Computed properties of Co3V2O8 (P-1)

Co3V2O8 was derived from Cu3V2O8 (P-1) by replacing Cu by Co.

Method
HSE06: hybrid DFT (our DFT code), gave the structure
r2SCAN: meta-GGA DFT (our DFT code), relaxed for itself
CHGNet 0.3.0: machine-learned potential, relaxed for itself

Computing times, on virtual CPUs of a shared AMD EPYC server
Method | k-points | One run
HSE06 (our DFT code) | 4×4×3 | 5.6 min on 2 CPUs
r2SCAN (our DFT code) | 7×7×5 | 3 min on 4 CPUs
r2SCAN (our DFT code, second run) | 7×7×5 | 4.3 min on 6 CPUs
OFR2 (VASP) | 7×7×5 | not given
CHGNet 0.3.0 | n/a | under 1 s on 1 CPU
PBEsol+DMFT (w2dynamics) | 8×8×6 | not given
One run is the wall time to compute the 13-atom cell from scratch, at fixed geometry with those k-points, plus any analysis of its bands, orbitals and charges, which differs between methods. Semilocal runs correct the energies, forces and stresses of HSE06 (our DFT code) for a coarse k-mesh, and a single run's time leaves them out. DMFT's k-points and times are for primitive cells, which can have fewer atoms, and one run covers its bands and all the iterations of its loop.

The HSE06 k-mesh is coarse, which can put its gap about 0.05 eV off. Bulk Co3V2O8 was computed with parallel spins. At its relaxed geometry under PBEsol, the lower of two antiparallel starts ends within 15 meV per magnetic atom, so the true order is left open. That test may not hold for HSE06, which finds much larger moments.

Properties
Band gap (eV): HSE06 gives 3.21, r2SCAN gives 0.85
Formation energy (eV/atom): HSE06 gives −2.056, r2SCAN gives −1.908
Spin moment per atom (μB): HSE06 gives 0.69, r2SCAN gives 0.69
Volume per atom (Å³): HSE06 gives 12.47, r2SCAN gives 12.11, CHGNet 0.3.0 gives 12.92

Dynamical mean-field theory (PBEsol+DMFT in w2dynamics; U = 8.1 eV and J = 0.88 eV on Co d; U = 5.8 eV and J = 0.64 eV on V d; a static U of 8 eV on O p) describes the paramagnet at 600 K. Such results depend on U and J, and a gap is typically 0.6 eV off. The paramagnet is an insulator, whose states are 83% V and Co d just below the gap and 79% just above. It has a gap of about 2.5 eV and unscreened d moments of up to 2.9 μB.

Experiment
A sample of this composition has been made, with a cell that fits Cmce (Seo et al., 2013).

Stability
At 0 K, HSE06 finds no imaginary vibration at the zone centre.

Structure
The crystal is triclinic (P-1). Its primitive cell in extended XYZ format, in Å:
13
Lattice="5.2627 0.0302 0.0172 2.0548 4.8731 -0.0079 0.1865 2.3483 6.3303" pbc="T T T"
O 2.177 4.949 4.283
O 5.327 2.303 2.057
O 1.685 1.005 0.089
O 5.819 6.247 6.251
O 2.993 3.404 1.055
O 4.511 3.848 5.284
O 2.567 2.283 3.922
O 4.937 4.969 2.418
V 2.811 3.604 4.999
V 4.693 3.647 1.341
Co 0 0 0
Co 2.029 1.895 2.021
Co 5.475 5.356 4.319